Relaxed structures: GeSi5C2

In GeSi5C2, every Si atom was replaced by Sn or Pb. Each began in the structure of GeSi5C2, and the atoms and the lattice relaxed within its symmetry.

GeSi5C2 (P3m1), relaxed in PBEsol (our DFT code):
{"group": "P3m1", "cell": {"a": 3.373, "c": 11.965}, "sites": [["C", "1a", 0, 0, 0.2763], ["C", "1a", 0, 0, 0.7837], ["Ge", "1a", 0, 0, 0.4442], ["Si", "1a", 0, 0, 0.9438], ["Si", "1c", "2/3", "1/3", 0.0358], ["Si", "1c", "2/3", "1/3", 0.2316], ["Si", "1c", "2/3", "1/3", 0.5443], ["Si", "1c", "2/3", "1/3", 0.7403]]}

GeSi5C2 (P3m1), relaxed in TM (VASP):
{"group": "P3m1", "cell": {"a": 3.344, "c": 11.971}, "sites": [["C", "1a", 0, 0, 0.2757], ["C", "1a", 0, 0, 0.7839], ["Ge", "1a", 0, 0, 0.443], ["Si", "1a", 0, 0, 0.9433], ["Si", "1c", "2/3", "1/3", 0.037], ["Si", "1c", "2/3", "1/3", 0.2316], ["Si", "1c", "2/3", "1/3", 0.5452], ["Si", "1c", "2/3", "1/3", 0.7403]]}

GeSi5C2 (P3m1), relaxed in HSE06 (our DFT code):
{"group": "P3m1", "cell": {"a": 3.42, "c": 11.823}, "sites": [["C", "1a", 0, 0, 0.2773], ["C", "1a", 0, 0, 0.7838], ["Ge", "1a", 0, 0, 0.4473], ["Si", "1a", 0, 0, 0.9463], ["Si", "1c", "2/3", "1/3", 0.0331], ["Si", "1c", "2/3", "1/3", 0.2318], ["Si", "1c", "2/3", "1/3", 0.5409], ["Si", "1c", "2/3", "1/3", 0.7394]]}

GeSi5C2 (P3m1), relaxed in LDA (CP2K):
{"group": "P3m1", "cell": {"a": 3.361, "c": 11.796}, "sites": [["C", "1a", 0, 0, 0.2775], ["C", "1a", 0, 0, 0.7836], ["Ge", "1a", 0, 0, 0.4462], ["Si", "1a", 0, 0, 0.9447], ["Si", "1c", "2/3", "1/3", 0.035], ["Si", "1c", "2/3", "1/3", 0.2322], ["Si", "1c", "2/3", "1/3", 0.542], ["Si", "1c", "2/3", "1/3", 0.7389]]}

GeSn5C2 (P3m1), unstable to distortion according to a learned potential, relaxed in r2SCAN (our DFT code):
{"group": "P3m1", "cell": {"a": 3.465, "c": 17.523}, "sites": [["C", "1a", 0, 0, 0.3048], ["C", "1a", 0, 0, 0.7696], ["Ge", "1a", 0, 0, 0.4144], ["Sn", "1a", 0, 0, 0.8948], ["Sn", "1c", "2/3", "1/3", 0.0868], ["Sn", "1c", "2/3", "1/3", 0.255], ["Sn", "1c", "2/3", "1/3", 0.5498], ["Sn", "1c", "2/3", "1/3", 0.7248]]}

GeSn5C2 (P3m1), unstable to distortion according to a learned potential, relaxed in HSE06 (our DFT code):
{"group": "P3m1", "cell": {"a": 3.455, "c": 17.582}, "sites": [["C", "1a", 0, 0, 0.3042], ["C", "1a", 0, 0, 0.7693], ["Ge", "1a", 0, 0, 0.4137], ["Sn", "1a", 0, 0, 0.8932], ["Sn", "1c", "2/3", "1/3", 0.088], ["Sn", "1c", "2/3", "1/3", 0.2554], ["Sn", "1c", "2/3", "1/3", 0.5514], ["Sn", "1c", "2/3", "1/3", 0.7247]]}

GeSn5C2 (P3m1), unstable to distortion according to a learned potential, relaxed in LDA (CP2K):
{"group": "P3m1", "cell": {"a": 3.404, "c": 17.078}, "sites": [["C", "1a", 0, 0, 0.3012], ["C", "1a", 0, 0, 0.7718], ["Ge", "1a", 0, 0, 0.413], ["Sn", "1a", 0, 0, 0.8986], ["Sn", "1c", "2/3", "1/3", 0.0829], ["Sn", "1c", "2/3", "1/3", 0.2524], ["Sn", "1c", "2/3", "1/3", 0.5525], ["Sn", "1c", "2/3", "1/3", 0.7275]]}

GePb5C2 (P3m1), unstable to distortion according to a learned potential, relaxed in r2SCAN (our DFT code):
{"group": "P3m1", "cell": {"a": 3.693, "c": 17.683}, "sites": [["C", "1a", 0, 0, 0.3152], ["C", "1a", 0, 0, 0.7712], ["Ge", "1a", 0, 0, 0.4204], ["Pb", "1a", 0, 0, 0.9004], ["Pb", "1c", "2/3", "1/3", 0.0795], ["Pb", "1c", "2/3", "1/3", 0.2589], ["Pb", "1c", "2/3", "1/3", 0.5295], ["Pb", "1c", "2/3", "1/3", 0.7249]]}

GePb5C2 (P3m1), unstable to distortion according to a learned potential, relaxed in TM (VASP):
{"group": "P3m1", "cell": {"a": 3.629, "c": 17.722}, "sites": [["C", "1a", 0, 0, 0.3094], ["C", "1a", 0, 0, 0.7795], ["Ge", "1a", 0, 0, 0.4139], ["Pb", "1a", 0, 0, 0.9076], ["Pb", "1c", "2/3", "1/3", 0.0729], ["Pb", "1c", "2/3", "1/3", 0.2522], ["Pb", "1c", "2/3", "1/3", 0.5346], ["Pb", "1c", "2/3", "1/3", 0.7299]]}

GePb5C2 (P3m1), unstable to distortion according to a learned potential, relaxed in HSE06 (our DFT code):
{"group": "P3m1", "cell": {"a": 3.676, "c": 17.606}, "sites": [["C", "1a", 0, 0, 0.3137], ["C", "1a", 0, 0, 0.7713], ["Ge", "1a", 0, 0, 0.4194], ["Pb", "1a", 0, 0, 0.9014], ["Pb", "1c", "2/3", "1/3", 0.0783], ["Pb", "1c", "2/3", "1/3", 0.2582], ["Pb", "1c", "2/3", "1/3", 0.5309], ["Pb", "1c", "2/3", "1/3", 0.7267]]}

GePb5C2 (P3m1), unstable to distortion according to a learned potential, relaxed in LDA (CP2K):
{"group": "P3m1", "cell": {"a": 3.567, "c": 17.198}, "sites": [["C", "1a", 0, 0, 0.3111], ["C", "1a", 0, 0, 0.7709], ["Ge", "1a", 0, 0, 0.4188], ["Pb", "1a", 0, 0, 0.9018], ["Pb", "1c", "2/3", "1/3", 0.0796], ["Pb", "1c", "2/3", "1/3", 0.2561], ["Pb", "1c", "2/3", "1/3", 0.5357], ["Pb", "1c", "2/3", "1/3", 0.7261]]}
